Monoclinic KTl2TaO4 from first principles

The starting structure is a calculated one from the Alexandria database (agm004765039).

How was it computed?
r2SCAN: meta-GGA DFT (our DFT code), gave the structure
HSE06: hybrid DFT (our DFT code), at the r2SCAN geometry
PBEsol: plane-wave DFT (our DFT code), relaxed for itself

Computing times, on virtual CPUs of a shared AMD EPYC server
Method | k-points | One run
r2SCAN (our DFT code) | 5×5×5 | 85 s on 1 CPU
PBEsol (our DFT code) | 5×5×5 | 39 s on 1 CPU
r2SCAN (our DFT code, second run) | 5×5×5 | 2.6 min on 1 CPU
HSE06 (our DFT code) | 3×3×3 | 53 s on 1 CPU
DD-RSH-CAM (our DFT code) | 3×3×3 | 66 s on 1 CPU
One run is the wall time to compute the 8-atom cell from scratch, at fixed geometry with those k-points, plus any analysis of its bands, orbitals and charges, which differs between methods. One run of DD-RSH-CAM (our DFT code) leaves out the run for its permittivity.

Spin-orbit coupling is left out of the properties listed below, though the crystal holds Tl.

Where are the atoms?
data_KTl2TaO4
_symmetry_space_group_name_H-M 'Cm'
_symmetry_Int_Tables_number 8
_cell_length_a 10.532
_cell_length_b 6.361
_cell_length_c 5.944
_cell_angle_alpha 90
_cell_angle_beta 121.38
_cell_angle_gamma 90
loop_
_atom_site_label
_atom_site_fract_x
_atom_site_fract_y
_atom_site_fract_z
O1 0.7268 0 0.9409
O2 0.9736 0 0.5143
O3 0.1849 0.2703 0.3522
K1 0.9991 0 0.9983
Ta1 0.7691 0 0.2848
Tl1 0.2444 0 0.7002
Tl2 0.5165 0 0.4866

What does the calculation predict?
Property | Method and value
Band gap (eV) | r2SCAN gives 3.33, HSE06 gives 3.85, PBEsol gives 2.89
Formation energy (eV/atom) | r2SCAN gives −2.005, PBEsol gives −1.836
Volume per atom (Å³) | r2SCAN gives 21.25, PBEsol gives 20.97
Mean static permittivity | r2SCAN gives 12.6
Bulk modulus (GPa) | PBEsol gives 22
Harmonic-mean electron mass (m_e) | r2SCAN gives 0.733, PBEsol gives 0.705

In r2SCAN the gap is indirect; the valence edge is mainly O p and Tl s. AK13 in the program VASP disagrees on the harmonic-mean electron mass, giving 1.082 m_e.

What is known of its stability?
At 0 K, r2SCAN finds no imaginary vibration at the zone centre, though PBEsol finds a vibration that is very soft or unstable.